Computed properties of KYIrO4 (I4mm)

KYIrO4 was modelled from KLaIrO4 (I4mm; itself made from Sr2IrO4 by substitution) by replacing La by Y.

Structure relaxed by PBEsol in the program VASP. Also run on that structure: r2SCAN (VASP) and PBE (GPAW). Relaxed separately: the machine-learned potential SevenNet-l3i5.

Computing times, on virtual CPUs of a shared server
Method | k-points | One run
PBEsol (VASP) | 10×10×10 | not given
PBE (GPAW) | 10×10×10 | 9.3 min on 6 CPUs
r2SCAN (VASP) | 10×10×10 | not given
SevenNet-l3i5 | n/a | under 1 s on 1 CPU
One run is the wall time to compute the 7-atom cell from scratch, at fixed geometry with those k-points, plus any analysis of its bands, orbitals and charges, which differs between methods.

A machine-learned potential finds that this structure, once disturbed, distorts and gains at least 43 meV per atom. The density of states is a broadened average over interpolated bands, and can be 20% or more from the value at the Fermi level itself. PBEsol often misses the gap of magnetic compounds like this one. The spins were started parallel, and another order may lie lower.

Property | Method and value
Formation energy (eV/atom) | PBEsol gives −1.850, SevenNet-l3i5 gives −1.757
Spin moment per atom (μB) | PBEsol gives 0.06, r2SCAN gives 0.13, PBE gives 0.00
Volume per atom (Å³) | PBEsol gives 12.96, SevenNet-l3i5 gives 13.60
Density of states at E_F (states/eV per atom) | PBEsol gives 0.66, r2SCAN gives 0.50, PBE gives 0.69

It has no band gap in PBEsol, and the states at the Fermi level are mainly Ir d and O p.

At 0 K, SevenNet-l3i5 finds it unstable, with imaginary vibration at the zone centre (down to 97i cm⁻¹).

data_KYIrO4
_symmetry_space_group_name_H-M 'I4mm'
_symmetry_Int_Tables_number 107
_cell_length_a 3.866
_cell_length_b 3.866
_cell_length_c 12.14
_cell_angle_alpha 90
_cell_angle_beta 90
_cell_angle_gamma 90
loop_
_atom_site_label
_atom_site_fract_x
_atom_site_fract_y
_atom_site_fract_z
O1 0 0.5 0.4806
O2 0 0 0.1808
O3 0 0 0.8448
K1 0 0 0.6482
Y1 0 0 0.3546
Ir1 0 0 0.0103